Orthorhombic ZrWC2 from first principles

This crystal was derived from TaWC2 (Pmm2; itself made from WC by substitution) by replacing Ta by Zr.

The geometry is from r2SCAN (VASP, 520 eV cutoff) under symmetry constraints. Values from PBE (VASP), the machine-learned potential PET-MAD-S 1.6 and revTPSS (VASP) follow a separate relaxation.

Computing times, on virtual CPUs of a shared server
Method | k-points | One run
r2SCAN (VASP) | 12×12×7 | not given
r2SCAN (GPAW) | 12×12×7 | 2.9 min on 4 CPUs
PBE (VASP) | 12×12×7 | not given
revTPSS (VASP) | 12×12×7 | not given
PET-MAD-S 1.6 | n/a | under 1 s on 1 CPU
One run is the wall time to compute the 4-atom cell from scratch, at fixed geometry with those k-points, plus any analysis of its bands, orbitals and charges, which differs between methods.

The density of states is a broadened average over interpolated bands, and can be 20% or more from the value at the Fermi level itself. The formation energy's elemental references include diamond-cubic C.

Property | Method and value
Formation energy (eV/atom) | r2SCAN gives −0.100, PBE gives −0.065, PET-MAD-S 1.6 gives −0.254, revTPSS gives −0.134
Volume per atom (Å³) | r2SCAN gives 11.89, PBE gives 11.95, PET-MAD-S 1.6 gives 11.87, revTPSS gives 11.72
Bulk modulus (GPa) | PBE gives 257, PET-MAD-S 1.6 gives 258
Density of states at E_F (states/eV per atom) | r2SCAN gives 0.70, PBE gives 0.78, revTPSS gives 0.78
Shear modulus (GPa) | PBE gives 94, PET-MAD-S 1.6 gives 137
Debye temperature from elasticity (K) | PBE gives 440, PET-MAD-S 1.6 gives 526

It has no band gap in r2SCAN, and the states at the Fermi level are mainly W d and Zr d.

At 0 K, PBE finds no imaginary vibration at the zone centre.

{"space_group": "Pmm2 (No. 25)", "abc_angstrom": [2.87, 3.072, 5.394], "angles": [90, 90, 90], "sites": [["C", "1d", 0.5, 0.5, 0.805], ["C", "1c", 0.5, 0, 0.3616], ["Zr", "1a", 0, 0, 0.9934], ["W", "1b", 0, 0.5, 0.5066]]}